Cr4CN3 (Pm-3m)

This crystal was derived from HfN (Fm-3m) by replacing 25% of the N by C in an ordered pattern, then replacing Hf by Cr.

How was it computed?
VASP relaxed the cell in PBEsol, with PBE PAW potentials (C, N, Cr_pv), a 520 eV cutoff, Gaussian smearing of 0.1 eV. A copy was also relaxed with the machine-learned potential MACE-MPA-0 and SCAN (VASP).

Computing times, on virtual CPUs of a shared server
Method | k-points | One run
PBEsol (VASP) | 9×9×9 | 2.1 min on 1 CPU
SCAN (VASP) | 9×9×9 | 5.7 min on 2 CPUs
MACE-MPA-0 | n/a | under 1 s on 1 CPU
One run is the wall time to compute the 8-atom cell from scratch, at fixed geometry with those k-points, plus any analysis of its bands, orbitals and charges, which differs between methods.

PBEsol: This metal's phonons change too much with the k-mesh or smearing to give. The formation energy's elemental references include diamond-cubic C. Bulk Cr4CN3 was computed with parallel spins. At its relaxed geometry under PBEsol, the lower of two antiparallel starts ends about 75 meV per magnetic atom lower, so the moment, gap and stability given are not the ground state's.

Where are the atoms?
{"space_group": "Pm-3m (No. 221)", "abc_angstrom": [4.041, 4.041, 4.041], "angles": [90, 90, 90], "sites": [["C", "1b", 0.5, 0.5, 0.5], ["N", "3d", 0, 0, 0.5], ["Cr", "1a", 0, 0, 0], ["Cr", "3c", 0, 0.5, 0.5]]}

What does the calculation predict?
Method | Formation energy (eV/atom) | Spin moment per atom (μB) | Volume per atom (Å³) | Bulk modulus (GPa)
PBEsol | −0.355 | 0.73 | 8.25 | 293
MACE-MPA-0 | −0.330 | n/a | 8.20 | 215
SCAN | n/a | 1.33 | n/a | n/a

It has no band gap in PBEsol, and the states at the Fermi level are mainly Cr d. In Quantum ESPRESSO, PBEsol gives a spin moment per atom of 0.82 μB and a bulk modulus of 252 GPa.

What is known of its stability?
At 0 K, PBEsol finds no imaginary vibration at the zone centre, though MACE-MPA-0 finds it unstable, with imaginary vibration at the zone centre (down to 135i cm⁻¹).